Relaxed structures: Sr2Hf3S8

In Sr2Hf3S8, one S atom in 16 (site 2 of 3) was replaced by O, P or Se. All runs used one cell of 26 atoms, in which the atoms and the lattice relaxed.

Sr2Hf3S8 (C2/m), relaxed in HSE06:
{"group": "C2/m", "cell": {"a": 14.317, "b": 7.584, "c": 6.479, "beta": 108.68}, "sites": [["Hf", "2a", 0, 0, 0], ["Hf", "4h", 0, 0.2629, 0.5], ["S", "4i", 0.1023, 0, 0.4023], ["S", "4i", 0.1108, 0.5, 0.4525], ["S", "8j", 0.1052, 0.2307, 0.897], ["Sr", "4i", 0.2365, 0.5, 0.1654]]}

Sr2Hf3S8 (C2/m), relaxed in PBEsol:
{"group": "C2/m", "cell": {"a": 14.166, "b": 7.476, "c": 6.411, "beta": 108.39}, "sites": [["Hf", "2a", 0, 0, 0], ["Hf", "4h", 0, 0.2621, 0.5], ["S", "4i", 0.1035, 0, 0.4019], ["S", "4i", 0.1119, 0.5, 0.451], ["S", "8j", 0.1053, 0.234, 0.8982], ["Sr", "4i", 0.239, 0.5, 0.1669]]}

O substituting for S (site 2 of 3) in Sr2Hf3S8 (C2/m), 1 in 16, relaxed in HSE06:
26
Lattice="0 -7.4533 0 -7.0691 3.7267 -0.0627 3.9682 0 -12.3293" pbc="T T T"
Hf 3.917 0 -12.26
S 2.2 -5.662 -11.618
S 2.2 -1.791 -11.618
Sr -0.105 0 -11.377
S -2.457 -3.727 -9.928
S -2.372 0 -9.617
Hf 2.89 -5.366 -9.184
Hf 2.89 -2.087 -9.184
O 1.796 -3.727 -8.864
S 1.286 0 -8.619
Sr -0.846 -3.727 -7.443
S -3.327 -2.007 -6.886
S -3.327 2.007 -6.886
Hf -5.061 -3.727 -6.237
S 0.302 -5.686 -5.556
S 0.302 -1.767 -5.556
Sr -2.066 0 -5.168
S -4.445 -3.727 -3.761
S -4.423 0 -3.41
Hf 0.947 -5.507 -3.089
Hf 0.947 -1.946 -3.089
S -0.746 -3.727 -2.832
S -0.724 0 -2.452
Sr -3.076 -3.727 -1.082
S -5.446 -1.98 -0.71
S -5.446 1.98 -0.71

O substituting for S (site 2 of 3) in Sr2Hf3S8 (C2/m), 1 in 16, relaxed in PBEsol:
26
Lattice="0 -7.3462 0 -6.9672 3.6731 -0.0907 3.8611 0 -12.2199" pbc="T T T"
Hf 3.796 0 -12.157
S 2.111 -5.551 -11.516
S 2.111 -1.795 -11.516
Sr -0.132 0 -11.277
S -2.465 -3.673 -9.869
S -2.388 0 -9.575
Hf 2.789 -5.305 -9.091
Hf 2.789 -2.041 -9.091
O 1.674 -3.673 -8.75
S 1.189 0 -8.532
Sr -0.797 -3.673 -7.459
S -3.269 -1.973 -6.858
S -3.269 1.973 -6.858
Hf -4.993 -3.673 -6.198
S 0.292 -5.573 -5.515
S 0.292 -1.773 -5.515
Sr -2.023 0 -5.14
S -4.362 -3.673 -3.751
S -4.344 0 -3.398
Hf 0.921 -5.435 -3.063
Hf 0.921 -1.911 -3.063
S -0.771 -3.673 -2.815
S -0.752 0 -2.433
Sr -3.07 -3.673 -1.087
S -5.382 -1.923 -0.72
S -5.382 1.923 -0.72

O substituting for S (site 2 of 3) in Sr2Hf3S8 (C2/m), 1 in 16, relaxed in r2SCAN:
26
Lattice="0 -7.4356 0 -7.0534 3.7178 -0.0762 3.9358 0 -12.3313" pbc="T T T"
Hf 3.876 0 -12.264
S 2.169 -5.636 -11.613
S 2.169 -1.8 -11.613
Sr -0.127 0 -11.381
S -2.468 -3.718 -9.95
S -2.399 0 -9.642
Hf 2.856 -5.358 -9.178
Hf 2.856 -2.077 -9.178
O 1.749 -3.718 -8.843
S 1.248 0 -8.61
Sr -0.791 -3.718 -7.5
S -3.321 -2 -6.907
S -3.321 2 -6.907
Hf -5.049 -3.718 -6.244
S 0.305 -5.66 -5.558
S 0.305 -1.775 -5.558
Sr -2.061 0 -5.179
S -4.432 -3.718 -3.773
S -4.414 0 -3.424
Hf 0.937 -5.495 -3.09
Hf 0.937 -1.941 -3.09
S -0.755 -3.718 -2.83
S -0.738 0 -2.453
Sr -3.083 -3.718 -1.087
S -5.45 -1.964 -0.72
S -5.45 1.964 -0.72

P substituting for S (site 2 of 3) in Sr2Hf3S8 (C2/m), 1 in 16, spin-polarized, relaxed in HSE06:
26
Lattice="0 -7.5901 0 -7.1958 3.7951 0.0124 4.1694 0 -12.2588" pbc="T T T"
Hf -3.025 -3.795 -12.243
S 2.446 -5.82 -11.622
S 2.446 -1.77 -11.622
Sr 0.051 0 -11.226
S -2.328 -3.795 -9.808
S -2.304 0 -9.432
Hf -3.992 -1.816 -9.19
Hf -3.992 1.816 -9.19
P 1.412 -3.795 -8.869
S 1.518 0 -8.621
Sr -1.049 -3.795 -7.09
S -3.431 -2.021 -6.731
S -3.431 2.021 -6.731
Hf 2.037 0 -6.16
S 0.33 -5.843 -5.504
S 0.33 -1.748 -5.504
Sr -2.059 0 -5.098
S -4.506 -3.795 -3.667
S -4.481 0 -3.363
Hf 1.034 -5.596 -3.068
Hf 1.034 -1.994 -3.068
S -0.654 -3.795 -2.777
S -0.637 0 -2.461
Sr -3.067 -3.795 -1.038
S -5.47 -2.046 -0.625
S -5.47 2.046 -0.625

P substituting for S (site 2 of 3) in Sr2Hf3S8 (C2/m), 1 in 16, spin-polarized, relaxed in PBEsol:
26
Lattice="0 -7.4684 0 -7.1148 3.7342 -0.011 4.0829 0 -12.1408" pbc="T T T"
Hf -3.03 -3.734 -12.138
S 2.381 -5.698 -11.519
S 2.381 -1.77 -11.519
Sr 0.045 0 -11.118
S -2.305 -3.734 -9.738
S -2.271 0 -9.347
Hf -3.971 -1.789 -9.121
Hf -3.971 1.789 -9.121
P 1.359 -3.734 -8.826
S 1.459 0 -8.538
Sr -1.081 -3.734 -7.058
S -3.417 -1.963 -6.675
S -3.417 1.963 -6.675
Hf 1.989 0 -6.101
S 0.307 -5.72 -5.464
S 0.307 -1.749 -5.464
Sr -2.021 0 -5.047
S -4.452 -3.734 -3.654
S -4.427 0 -3.363
Hf 1.007 -5.514 -3.037
Hf 1.007 -1.955 -3.037
S -0.682 -3.734 -2.744
S -0.663 0 -2.432
Sr -3.073 -3.734 -1.045
S -5.415 -1.985 -0.632
S -5.415 1.985 -0.632

P substituting for S (site 2 of 3) in Sr2Hf3S8 (C2/m), 1 in 16, spin-polarized, relaxed in r2SCAN:
26
Lattice="0 -7.5776 0 -7.2001 3.7888 0.0112 4.1699 0 -12.2471" pbc="T T T"
Hf -3.027 -3.789 -12.229
S 2.453 -5.803 -11.614
S 2.453 -1.775 -11.614
Sr 0.056 0 -11.212
S -2.33 -3.789 -9.8
S -2.302 0 -9.425
Hf -3.996 -1.81 -9.181
Hf -3.996 1.81 -9.181
P 1.414 -3.789 -8.869
S 1.515 0 -8.611
Sr -1.055 -3.789 -7.091
S -3.441 -2.011 -6.722
S -3.441 2.011 -6.722
Hf 2.035 0 -6.154
S 0.336 -5.825 -5.503
S 0.336 -1.753 -5.503
Sr -2.054 0 -5.09
S -4.508 -3.789 -3.664
S -4.484 0 -3.366
Hf 1.033 -5.587 -3.064
Hf 1.033 -1.991 -3.064
S -0.657 -3.789 -2.77
S -0.641 0 -2.456
Sr -3.076 -3.789 -1.039
S -5.481 -2.034 -0.623
S -5.481 2.034 -0.623

Se substituting for S (site 2 of 3) in Sr2Hf3S8 (C2/m), 1 in 16, relaxed in HSE06:
26
Lattice="0 -7.6227 0 -7.1963 3.8114 0.0361 4.2104 0 -12.2504" pbc="T T T"
S 2.512 -5.886 -11.643
S 2.512 -1.736 -11.643
Sr 0.084 0 -11.215
S -2.362 -3.811 -9.735
S -2.357 0 -9.438
Hf -4.015 -1.831 -9.168
Hf -4.015 1.831 -9.168
Se 1.329 -3.811 -8.979
S 1.502 0 -8.599
Sr -1.019 -3.811 -7.027
S -3.391 -2.047 -6.711
S -3.391 2.047 -6.711
Hf 2.093 0 -6.124
S 0.367 -5.88 -5.489
S 0.367 -1.743 -5.489
Sr -2.039 0 -5.091
S -4.467 -3.811 -3.622
S -4.451 0 -3.331
Hf -6.132 -1.803 -3.023
Hf -6.132 1.803 -3.023
S -0.621 -3.811 -2.76
S -0.596 0 -2.468
Sr -3.037 -3.811 -0.975
S -5.441 -2.06 -0.592
S -5.441 2.06 -0.592
Hf -7.169 -3.811 0.028

Se substituting for S (site 2 of 3) in Sr2Hf3S8 (C2/m), 1 in 16, relaxed in PBEsol:
26
Lattice="0 -7.5135 0 -7.1206 3.7568 0.0182 4.1362 0 -12.129" pbc="T T T"
S 2.458 -5.779 -11.54
S 2.458 -1.734 -11.54
Sr 0.088 0 -11.105
S -2.342 -3.757 -9.652
S -2.335 0 -9.368
Hf -3.995 -1.809 -9.095
Hf -3.995 1.809 -9.095
Se 1.271 -3.757 -8.891
S 1.447 0 -8.514
Sr -1.061 -3.757 -6.972
S -3.377 -1.99 -6.65
S -3.377 1.99 -6.65
Hf 2.055 0 -6.063
S 0.35 -5.772 -5.446
S 0.35 -1.742 -5.446
Sr -1.998 0 -5.04
S -4.411 -3.757 -3.602
S -4.395 0 -3.323
Hf -6.075 -1.783 -3.011
Hf -6.075 1.783 -3.011
S -0.64 -3.757 -2.726
S -0.613 0 -2.444
Sr -3.038 -3.757 -0.983
S -5.384 -2.007 -0.592
S -5.384 2.007 -0.592
Hf -7.091 -3.757 0.014

Se substituting for S (site 2 of 3) in Sr2Hf3S8 (C2/m), 1 in 16, relaxed in r2SCAN:
26
Lattice="0 -7.6123 0 -7.2018 3.8061 0.0355 4.2127 0 -12.2376" pbc="T T T"
S 2.52 -5.871 -11.636
S 2.52 -1.741 -11.636
Sr 0.09 0 -11.201
S -2.365 -3.806 -9.725
S -2.358 0 -9.433
Hf -4.019 -1.828 -9.159
Hf -4.019 1.828 -9.159
Se 1.329 -3.806 -8.965
S 1.5 0 -8.589
Sr -1.028 -3.806 -7.023
S -3.401 -2.036 -6.701
S -3.401 2.036 -6.701
Hf 2.094 0 -6.117
S 0.375 -5.864 -5.487
S 0.375 -1.748 -5.487
Sr -2.033 0 -5.084
S -4.469 -3.806 -3.619
S -4.454 0 -3.332
Hf -6.137 -1.8 -3.021
Hf -6.137 1.8 -3.021
S -0.623 -3.806 -2.753
S -0.599 0 -2.465
Sr -3.046 -3.806 -0.976
S -5.452 -2.05 -0.588
S -5.452 2.05 -0.588
Hf -7.174 -3.806 0.028
